Relaxed structures: Hf4Zr2TiN7

The amount of C in Hf4Zr2TiN7 was varied, by putting it in place of one N atom (site 4 of 7) in cells of 42 and 14 atoms. In each cell the atoms and the lattice relaxed.

C substituting for N (site 4 of 7) in Hf4Zr2TiN7 (R3m), 4.76% C, relaxed in r2SCAN:
42
Lattice="-0.0009 5.5311 -0.0007 -4.7915 2.7664 -0.0014 -1.5931 0.9198 18.2311" pbc="T T T"
Hf -4.792 2.767 0.141
Hf -1.598 2.767 0.141
Hf -3.196 5.531 0.14
N -3.195 1.844 1.38
N -4.791 4.61 1.38
N -1.598 4.609 1.38
Ti -1.595 0.921 2.574
Ti -3.194 3.69 2.576
Ti -4.794 6.452 2.575
N -4.793 2.767 3.8
N -1.594 2.766 3.801
N -3.194 5.528 3.801
Hf -3.193 1.843 5.045
Hf -4.791 4.609 5.063
Hf -1.596 4.609 5.064
N -1.601 0.924 6.332
N -3.193 3.681 6.33
N -4.785 6.456 6.329
Zr -4.771 2.754 7.743
Zr -1.613 2.755 7.743
Zr -3.194 5.55 7.743
C -3.192 1.843 9.103
N -4.789 4.609 9.117
N -1.596 4.608 9.118
Hf -1.615 0.932 10.392
Hf -3.192 3.664 10.393
Hf -4.77 6.464 10.392
N -4.79 2.765 11.688
N -1.594 2.764 11.69
N -3.192 5.53 11.69
Zr -3.191 1.843 13.094
Zr -4.789 4.608 13.07
Zr -1.594 4.608 13.071
N -1.589 0.917 14.458
N -3.192 3.692 14.458
N -4.794 6.449 14.457
Hf -4.788 2.764 15.696
Hf -1.595 2.763 15.694
Hf -3.191 5.53 15.693
N -3.19 1.842 17.036
N -4.788 4.609 17.036
N -1.595 4.607 17.037

C substituting for N (site 4 of 7) in Hf4Zr2TiN7 (R3m), 4.76% C, relaxed in PBEsol:
42
Lattice="-0.0007 5.4957 -0.0008 -4.7605 2.7485 -0.0016 -1.5822 0.9135 18.1127" pbc="T T T"
Hf -4.761 2.749 0.135
Hf -1.587 2.748 0.135
Hf -3.175 5.496 0.134
N -3.174 1.833 1.386
N -4.76 4.581 1.385
N -1.587 4.579 1.386
Ti -1.585 0.915 2.564
Ti -3.173 3.665 2.565
Ti -4.761 6.411 2.565
N -4.762 2.749 3.762
N -1.584 2.749 3.763
N -3.173 5.493 3.762
Hf -3.172 1.832 5.018
Hf -4.76 4.579 5.03
Hf -1.586 4.58 5.031
N -1.59 0.918 6.303
N -3.172 3.657 6.301
N -4.754 6.415 6.3
Zr -4.748 2.741 7.689
Zr -1.595 2.741 7.69
Zr -3.172 5.506 7.689
C -3.171 1.831 9.034
N -4.758 4.58 9.048
N -1.585 4.578 9.049
Hf -1.598 0.923 10.328
Hf -3.171 3.647 10.328
Hf -4.744 6.419 10.327
N -4.756 2.746 11.622
N -1.586 2.745 11.624
N -3.171 5.497 11.623
Zr -3.171 1.831 13
Zr -4.758 4.578 12.982
Zr -1.584 4.578 12.983
N -1.58 0.912 14.348
N -3.171 3.666 14.347
N -4.761 6.408 14.347
Hf -4.756 2.746 15.597
Hf -1.583 2.746 15.596
Hf -3.17 5.494 15.596
N -3.169 1.829 16.926
N -4.757 4.579 16.926
N -1.584 4.577 16.927

C substituting for N (site 4 of 7) in Hf4Zr2TiN7 (R3m), 4.76% C, relaxed in HSE06:
42
Lattice="-0.0009 5.5164 -0.0009 -4.7787 2.759 -0.0019 -1.5875 0.9166 18.1675" pbc="T T T"
Hf -4.78 2.76 0.144
Hf -1.593 2.76 0.144
Hf -3.188 5.516 0.143
N -3.186 1.839 1.39
N -4.779 4.598 1.389
N -1.594 4.597 1.389
Ti -1.587 0.916 2.568
Ti -3.185 3.685 2.57
Ti -4.784 6.432 2.569
N -4.781 2.761 3.779
N -1.588 2.759 3.78
N -3.185 5.512 3.779
Hf -3.184 1.838 5.022
Hf -4.777 4.597 5.049
Hf -1.592 4.596 5.05
N -1.597 0.922 6.32
N -3.184 3.669 6.318
N -4.77 6.439 6.317
Zr -4.755 2.745 7.714
Zr -1.611 2.746 7.715
Zr -3.185 5.538 7.714
C -3.183 1.838 9.063
N -4.776 4.596 9.072
N -1.591 4.595 9.073
Hf -1.61 0.93 10.356
Hf -3.183 3.653 10.357
Hf -4.756 6.446 10.356
N -4.777 2.758 11.653
N -1.588 2.757 11.656
N -3.183 5.513 11.655
Zr -3.182 1.837 13.047
Zr -4.776 4.595 13.021
Zr -1.589 4.596 13.022
N -1.582 0.914 14.393
N -3.183 3.683 14.393
N -4.782 6.431 14.392
Hf -4.774 2.757 15.637
Hf -1.589 2.755 15.634
Hf -3.181 5.515 15.633
N -3.181 1.836 16.977
N -4.774 4.596 16.978
N -1.589 4.594 16.979

C substituting for N (site 4 of 7) in Hf4Zr2TiN7 (R3m), 14.3% C, relaxed in r2SCAN (doubtful):
14
Lattice="-1.6037 2.7778 0 1.6037 2.7778 0 -1.6037 -0.9259 -18.2237" pbc="T T T"
Hf 0 1.852 -18.073
N -1.604 0.926 -16.851
Ti -1.604 2.778 -15.658
N 0 1.852 -14.435
Hf -1.604 0.926 -13.196
N -1.604 2.778 -11.922
Zr 0 1.852 -10.477
C -1.604 0.926 -9.132
Hf -1.604 2.778 -7.839
N 0 1.852 -6.485
Zr 0 3.704 -5.125
N -1.604 2.778 -3.768
Hf 0 1.852 -2.531
N 0 3.704 -1.186

C substituting for N (site 4 of 7) in Hf4Zr2TiN7 (R3m), 14.3% C, relaxed in PBEsol:
14
Lattice="-1.5931 2.7594 0 1.5931 2.7594 0 -1.5931 -0.9198 -18.1053" pbc="T T T"
Hf 0 1.84 -17.961
N -1.593 0.92 -16.725
Ti -1.593 2.759 -15.548
N 0 1.84 -14.356
Hf -1.593 0.92 -13.108
N -1.593 2.759 -11.831
Zr 0 1.84 -10.417
C -1.593 0.92 -9.079
Hf -1.593 2.759 -7.783
N 0 1.84 -6.443
Zr 0 3.679 -5.098
N -1.593 2.759 -3.755
Hf 0 1.84 -2.508
N 0 3.679 -1.177

C substituting for N (site 4 of 7) in Hf4Zr2TiN7 (R3m), 14.3% C, relaxed in HSE06:
14
Lattice="-1.6001 2.7714 0 1.6001 2.7714 0 -1.6001 -0.9238 -18.1524" pbc="T T T"
Hf 0 1.848 -17.993
N -1.6 0.924 -16.769
Ti -1.6 2.771 -15.597
N 0 1.848 -14.388
Hf -1.6 0.924 -13.149
N -1.6 2.771 -11.869
Zr 0 1.848 -10.439
C -1.6 0.924 -9.106
Hf -1.6 2.771 -7.808
N 0 1.848 -6.454
Zr 0 3.695 -5.104
N -1.6 2.771 -3.766
Hf 0 1.848 -2.524
N 0 3.695 -1.178
